Trigonal Sc5Hf3O8 from first principles

This crystal was built from Sc5Hf3N8 (R-3m) by replacing N by O.

We optimised the atoms and lattice with plane-wave r2SCAN in our DFT code, keeping the symmetry. For comparison we relaxed it with the hybrid HSE06 (our DFT code), PBEsol (our DFT code) and the machine-learned potential SevenNet-l3i5.

Computing times, on virtual CPUs of a shared Intel Xeon server
Method | k-points | One run
r2SCAN (our DFT code) | 7×7×7 | 3.4 min on 1 CPU
r2SCAN (VASP) | 7×7×7 | not given
PBEsol (our DFT code) | 7×7×7 | 2.5 min on 1 CPU
r2SCAN+rVV10 (our DFT code) | 7×7×7 | 3.1 min on 2 CPUs
HSE06 (our DFT code) | 7×7×7 | 2 min on 16 CPUs
SevenNet-l3i5 | n/a | 2.3 s on 1 CPU
One run is the wall time to compute the 16-atom cell from scratch, at fixed geometry with those k-points, plus any analysis of its bands, orbitals and charges, which differs between methods.

A machine-learned potential finds that this structure, once disturbed, distorts and gains at least 92 meV per atom. HSE06 tends to make a metal's bands too wide and its moments too large, so a GGA is often nearer to measurement. The density of states is a broadened average over interpolated bands, and can be 20% or more from the value at the Fermi level itself.

The crystal is trigonal (R-3m). Its primitive cell in POSCAR format:
Sc5Hf3O8
1.0
3.0855 1.7814 5.5072
-3.0855 1.7814 5.5072
0 -3.5628 5.5072
O Sc Hf
8 5 3
Direct
0.2392 0.2392 0.2392
0.7608 0.7608 0.7608
0.7407 0.2395 0.7407
0.2593 0.7605 0.2593
0.7407 0.7407 0.2395
0.2593 0.2593 0.7605
0.2395 0.7407 0.7407
0.7605 0.2593 0.2593
0 0 0
0.5 0.5 0.5
0 0 0.5
0.5 0 0
0 0.5 0
0.5 0.5 0
0 0.5 0.5
0.5 0 0.5

Property | r2SCAN | HSE06 | PBEsol | SevenNet-l3i5
Formation energy (eV/atom) | −2.782 | −2.597 | −2.721 | −2.646
Volume per atom (Å³) | 11.35 | 11.37 | 11.00 | 11.46
Bulk modulus (GPa) | n/a | n/a | n/a | 164
Density of states within 0.4 eV of E_F (states/eV per atom) | 0.40 | 0.32 | 0.41 | n/a
Highest phonon at Γ (cm⁻¹) | n/a | n/a | 450 | 475

It has no band gap in r2SCAN, and the states at the Fermi level are mainly Sc d and Hf d. It has none in HSE06 either.

At 0 K, PBEsol finds it unstable, with imaginary vibration at the zone centre (down to 102i cm⁻¹).